Relaxed structures: InGaZnO4

In InGaZnO4, one Zn atom in 4 was replaced by Mg, Al or Sb. All runs used one cell of 28 atoms, in which the atoms and the lattice relaxed.

Mg substituting for Zn in InGaZnO4 (R3m), 1 in 4, relaxed in PBE (VASP):
{"group": "R3m", "cell": {"a": 6.731, "c": 26.023}, "sites": [["Ga", "3a", 0, 0, 0.7868], ["Ga", "9b", 0.1673, 0.3346, 0.1206], ["In", "3a", 0, 0, 0.0026], ["In", "9b", 0.001, 0.5005, 0.0029], ["Mg", "3a", 0, 0, 0.2163], ["O", "3a", 0, 0, 0.1243], ["O", "3a", 0, 0, 0.2942], ["O", "3a", 0, 0, 0.7109], ["O", "3a", 0, 0, 0.8636], ["O", "9b", 0.0015, 0.5007, 0.7114], ["O", "9b", 0.1667, 0.3335, 0.6287], ["O", "9b", 0.1667, 0.3335, 0.4543], ["O", "9b", 0.1669, 0.3338, 0.1973], ["Zn", "9b", 0.0013, 0.5007, 0.2186]]}

Al substituting for Zn in InGaZnO4 (R3m), 1 in 4, relaxed in PBE (VASP):
{"group": "R3m", "cell": {"a": 6.736, "c": 26.042}, "sites": [["Al", "3a", 0, 0, 0.7819], ["Ga", "3a", 0, 0, 0.2123], ["Ga", "9b", 0.1668, 0.3336, 0.5476], ["In", "3a", 0, 0, 0.9983], ["In", "9b", 0.0012, 0.5006, 0.9987], ["O", "3a", 0, 0, 0.136], ["O", "3a", 0, 0, 0.2872], ["O", "3a", 0, 0, 0.7115], ["O", "3a", 0, 0, 0.8783], ["O", "9b", 0.0048, 0.5024, 0.2898], ["O", "9b", 0.1675, 0.335, 0.039], ["O", "9b", 0.1701, 0.3402, 0.2074], ["O", "9b", 0.1815, 0.363, 0.4668], ["Zn", "9b", 0.0015, 0.5008, 0.7821]]}

Sb substituting for Zn in InGaZnO4 (R3m), 1 in 4, relaxed in PBE (VASP):
{"group": "R3m", "cell": {"a": 6.787, "c": 26.887}, "sites": [["Ga", "3a", 0, 0, 0.2133], ["Ga", "9b", 0.0067, 0.5033, 0.2164], ["In", "3a", 0, 0, 0.9998], ["In", "9b", 0.0035, 0.5017, 0.9947], ["O", "3a", 0, 0, 0.137], ["O", "3a", 0, 0, 0.2883], ["O", "3a", 0, 0, 0.697], ["O", "3a", 0, 0, 0.8712], ["O", "9b", 0.001, 0.5005, 0.8804], ["O", "9b", 0.0212, 0.5106, 0.1391], ["O", "9b", 0.168, 0.3359, 0.0382], ["O", "9b", 0.172, 0.344, 0.6218], ["Sb", "3a", 0, 0, 0.7837], ["Zn", "9b", 0.004, 0.502, 0.7792]]}
